Relaxed structures: Ge

The amount of Al in strained Ge was varied, by putting it in place of one Ge atom in cells of 48, 32 and 16 atoms. In each cell the atoms and the lattice normal to the strained plane relaxed.

Ge (P63/mmc), under +2.4% of biaxial strain in the (0001) plane, relaxed in PBEsol (GPAW):
{"group": "P6_3/mmc", "cell": {"a": 4.102, "c": 6.559}, "sites": [["Ge", "4f", "1/3", "2/3", 0.5608]]}

Ge (P63/mmc), under +2.4% of biaxial strain in the (0001) plane, relaxed in LDA (VASP):
{"group": "P6_3/mmc", "cell": {"a": 4.102, "c": 6.515}, "sites": [["Ge", "4f", "1/3", "2/3", 0.5603]]}

Ge (P63/mmc), under +2.4% of biaxial strain in the (0001) plane, relaxed in PBE (CP2K):
{"group": "P6_3/mmc", "cell": {"a": 4.102, "c": 6.685}, "sites": [["Ge", "4f", "1/3", "2/3", 0.562]]}

Al substituting for Ge in Ge (P63/mmc), under +2.4% of biaxial strain in the (0001) plane, 2.08% Al, relaxed in PBEsol (GPAW):
{"group": "R3", "cell": {"a": 14.21, "c": 19.676}, "sites": [["Al", "3a", 0, 0, 0.8531], ["Ge", "3a", 0, 0, 0.1868], ["Ge", "3a", 0, 0, 0.313], ["Ge", "3a", 0, 0, 0.5211], ["Ge", "3a", 0, 0, 0.6473], ["Ge", "3a", 0, 0, 0.9789], ["Ge", "9b", 0, 0.8347, 0.0211], ["Ge", "9b", 0.0001, 0.5, 0.9796], ["Ge", "9b", 0.0001, 0.8329, 0.8129], ["Ge", "9b", 0.0002, 0.5011, 0.1862], ["Ge", "9b", 0.0003, 0.3326, 0.813], ["Ge", "9b", 0.0003, 0.8319, 0.6873], ["Ge", "9b", 0.0004, 0.3335, 0.6867], ["Ge", "9b", 0.0006, 0.8337, 0.1469], ["Ge", "9b", 0.0008, 0.5007, 0.6465], ["Ge", "9b", 0.1655, 0.8319, 0.8536], ["Ge", "9b", 0.1661, 0.3334, 0.1869], ["Ge", "9b", 0.1662, 0.1655, 0.4798], ["Ge", "9b", 0.1668, 0.1665, 0.3536], ["Ge", "9b", 0.1668, 0.8326, 0.6457]]}

Al substituting for Ge in Ge (P63/mmc), under +2.4% of biaxial strain in the (0001) plane, 2.08% Al, relaxed in LDA (VASP):
{"group": "R3", "cell": {"a": 14.21, "c": 19.515}, "sites": [["Al", "3a", 0, 0, 0.8526], ["Ge", "3a", 0, 0, 0.1865], ["Ge", "3a", 0, 0, 0.3131], ["Ge", "3a", 0, 0, 0.5209], ["Ge", "3a", 0, 0, 0.6475], ["Ge", "3a", 0, 0, 0.9791], ["Ge", "9b", 0, 0.4999, 0.9798], ["Ge", "9b", 0.0001, 0.8331, 0.8135], ["Ge", "9b", 0.0001, 0.3325, 0.8133], ["Ge", "9b", 0.0003, 0.8322, 0.6872], ["Ge", "9b", 0.0003, 0.5013, 0.186], ["Ge", "9b", 0.0004, 0.3335, 0.6865], ["Ge", "9b", 0.0006, 0.5007, 0.6466], ["Ge", "9b", 0.0007, 0.8339, 0.1471], ["Ge", "9b", 0.1654, 0.8318, 0.8531], ["Ge", "9b", 0.1655, 0.1654, 0.0207], ["Ge", "9b", 0.166, 0.3334, 0.1866], ["Ge", "9b", 0.1662, 0.1654, 0.4801], ["Ge", "9b", 0.1667, 0.8327, 0.646], ["Ge", "9b", 0.1667, 0.1665, 0.3534]]}

Al substituting for Ge in Ge (P63/mmc), under +2.4% of biaxial strain in the (0001) plane, 2.08% Al, relaxed in PBE (CP2K):
{"group": "R3", "cell": {"a": 14.21, "c": 20.112}, "sites": [["Al", "3a", 0, 0, 0.8542], ["Ge", "3a", 0, 0, 0.1874], ["Ge", "3a", 0, 0, 0.3125], ["Ge", "3a", 0, 0, 0.5215], ["Ge", "3a", 0, 0, 0.6466], ["Ge", "3a", 0, 0, 0.9782], ["Ge", "9b", 0, 0.8348, 0.0217], ["Ge", "9b", 0.0001, 0.8341, 0.8123], ["Ge", "9b", 0.0001, 0.5014, 0.5207], ["Ge", "9b", 0.0003, 0.3325, 0.8125], ["Ge", "9b", 0.0003, 0.832, 0.6879], ["Ge", "9b", 0.0005, 0.3335, 0.6873], ["Ge", "9b", 0.0005, 0.8336, 0.1463], ["Ge", "9b", 0.0008, 0.5007, 0.6459], ["Ge", "9b", 0.1656, 0.8322, 0.5201], ["Ge", "9b", 0.1662, 0.3334, 0.1875], ["Ge", "9b", 0.1662, 0.1657, 0.4792], ["Ge", "9b", "1/6", 0.3334, 0.3124], ["Ge", "9b", 0.1667, 0.8326, 0.6452], ["Ge", "9b", 0.1668, 0.1665, 0.3541]]}

Al substituting for Ge in Ge (P63/mmc), under +2.4% of biaxial strain in the (0001) plane, 3.12% Al, relaxed in PBEsol (GPAW):
32
Lattice="-6.154 3.553 6.581 6.1521 -3.5519 6.5788 4.103 7.1044 -6.5799" pbc="T T T"
Ge 4.1 4.738 -3.71
Ge 2.055 8.276 -3.703
Ge 2.067 5.912 -2.857
Ge 6.135 5.911 -2.861
Ge 0.004 2.347 -0.406
Ge 4.09 2.369 -0.388
Ge 2.038 5.928 -0.381
Ge 2.057 1.164 0.397
Ge -0.016 4.714 0.398
Ge 4.097 4.74 0.42
Ge 8.188 4.728 0.395
Ge 2.048 1.171 2.875
Ge 6.166 1.188 2.876
Ge -0.015 4.74 2.877
Ge 4.101 4.737 2.901
Ge 4.103 2.344 3.697
Ge 0.002 2.369 3.691
Ge -2.053 5.942 3.72
Ge 2.029 5.933 3.693
Ge 2.043 -1.174 6.191
Ge -4.094 2.363 6.167
Ge 0.02 2.376 6.174
Ge 4.111 2.364 6.166
Ge 2.044 5.925 6.163
Ge -2.04 1.21 6.978
Ge 2.07 1.19 6.977
Al 4.1 4.738 6.974
Ge -0.002 4.756 6.976
Ge -2.062 1.196 9.456
Ge 2.06 1.194 9.454
Ge 2.072 -1.172 10.277
Ge -0.001 2.367 10.271

Al substituting for Ge in Ge (P63/mmc), under +2.4% of biaxial strain in the (0001) plane, 3.12% Al, relaxed in LDA (VASP):
32
Lattice="-6.1548 3.5535 6.5347 6.1513 -3.5514 6.5304 4.1038 7.1039 -6.5326" pbc="T T T"
Ge 4.1 4.738 -3.685
Ge 2.055 8.276 -3.673
Ge 2.068 5.911 -2.841
Ge 6.136 5.911 -2.845
Ge 0.004 2.348 -0.4
Ge 4.09 2.369 -0.384
Ge 2.038 5.928 -0.377
Ge 0.007 9.467 -0.403
Ge 2.057 1.165 0.391
Ge -0.016 4.715 0.393
Ge 4.097 4.739 0.413
Ge 8.188 4.728 0.389
Ge 2.048 1.172 2.856
Ge 6.164 1.188 2.857
Ge -0.015 4.74 2.859
Ge 4.1 4.738 2.882
Ge 4.103 2.345 3.67
Ge 0.001 2.369 3.662
Ge -2.053 5.942 3.689
Ge 2.03 5.933 3.666
Ge 2.042 -1.173 6.148
Ge 0.018 2.376 6.132
Ge 4.109 2.366 6.127
Ge 2.045 5.924 6.125
Ge -2.042 1.21 6.925
Ge 2.069 1.19 6.923
Al 4.1 4.738 6.92
Ge -0.002 4.756 6.924
Ge -2.063 1.197 9.392
Ge 2.058 1.194 9.389
Ge 2.07 -1.172 10.202
Ge -0.002 2.368 10.195

Al substituting for Ge in Ge (P63/mmc), under +2.4% of biaxial strain in the (0001) plane, 3.12% Al, relaxed in PBE (CP2K):
32
Lattice="-6.154 3.553 6.7111 6.1521 -3.5519 6.7089 4.1029 7.1044 -6.71" pbc="T T T"
Ge 4.1 4.738 -3.798
Ge 2.054 8.276 -3.785
Ge 2.069 5.91 -2.905
Ge 6.134 5.911 -2.91
Ge 0.004 2.35 -0.423
Ge 4.091 2.369 -0.408
Ge 2.038 5.928 -0.399
Ge -0.006 9.461 -0.428
Ge 2.056 1.162 0.413
Ge -0.019 4.718 0.415
Ge 4.097 4.74 0.436
Ge 8.189 4.724 0.412
Ge 2.049 1.172 2.922
Ge 6.165 1.189 2.923
Ge -0.014 4.74 2.924
Ge 4.101 4.737 2.947
Ge 4.104 2.345 3.782
Ge 0.002 2.369 3.773
Ge -2.053 5.942 3.801
Ge 2.031 5.932 3.778
Ge 2.044 -1.174 6.302
Ge 0.017 2.375 6.287
Ge 4.109 2.38 6.281
Ge 2.058 5.917 6.277
Ge -2.046 1.211 7.125
Ge 2.072 1.191 7.123
Al 4.1 4.738 7.13
Ge 0.002 4.757 7.123
Ge -2.062 1.195 9.634
Ge 2.059 1.192 9.632
Ge 2.071 -1.173 10.492
Ge 0 2.367 10.483

Al substituting for Ge in Ge (P63/mmc), under +2.4% of biaxial strain in the (0001) plane, 6.25% Al, relaxed in PBEsol (GPAW):
16
Lattice="2.0501 3.553 -6.5797 -2.0519 -3.5519 -6.5797 -8.2041 0 -0.0011" pbc="T T T"
Ge -6.147 1.181 -10.27
Ge -2.063 1.173 -10.289
Ge -6.161 -1.207 -9.443
Ge -2.04 -1.19 -9.436
Ge -6.146 -1.172 -6.972
Ge -4.109 2.356 -6.972
Ge 0.009 2.363 -7.009
Ge -2.056 -1.181 -6.946
Ge -8.18 -2.382 -6.186
Ge -4.131 -2.392 -6.199
Al -6.168 1.193 -6.18
Ge -2.045 1.221 -6.199
Ge -6.159 1.188 -3.702
Ge -2.047 1.2 -3.709
Ge -6.137 -1.167 -2.863
Ge -2.066 -1.175 -2.907

Al substituting for Ge in Ge (P63/mmc), under +2.4% of biaxial strain in the (0001) plane, 6.25% Al, relaxed in LDA (VASP):
16
Lattice="2.0499 3.5531 -6.5309 -2.0521 -3.5518 -6.5309 -8.2041 0 -0.0014" pbc="T T T"
Ge -6.148 1.181 -10.191
Ge -2.064 1.174 -10.209
Ge -6.162 -1.206 -9.376
Ge -2.041 -1.19 -9.372
Ge 0.009 2.363 -6.951
Ge -6.146 -1.171 -6.916
Ge -2.055 -1.182 -6.894
Ge -4.11 2.356 -6.916
Ge -4.131 -2.391 -6.156
Ge -2.046 1.22 -6.156
Ge -8.18 -2.382 -6.143
Al -6.166 1.192 -6.14
Ge -6.159 1.188 -3.677
Ge -2.048 1.199 -3.678
Ge -2.067 -1.175 -2.886
Ge -6.137 -1.166 -2.845

Al substituting for Ge in Ge (P63/mmc), under +2.4% of biaxial strain in the (0001) plane, 6.25% Al, relaxed in PBE (CP2K):
16
Lattice="2.0502 3.553 -6.7003 -2.0519 -3.552 -6.7003 -8.2041 0 -0.0011" pbc="T T T"
Ge -6.147 1.181 -10.469
Ge -2.065 1.175 -10.485
Ge -6.164 -1.206 -9.608
Ge -2.041 -1.19 -9.6
Ge -6.145 -1.16 -7.109
Ge -2.056 -1.181 -7.081
Ge -4.119 2.349 -7.109
Ge 0.024 2.355 -7.143
Ge -8.179 -2.383 -6.295
Ge -4.133 -2.394 -6.306
Al -6.164 1.19 -6.276
Ge -2.044 1.224 -6.306
Ge -6.161 1.189 -3.783
Ge -2.049 1.2 -3.785
Ge -6.138 -1.165 -2.907
Ge -2.065 -1.176 -2.95
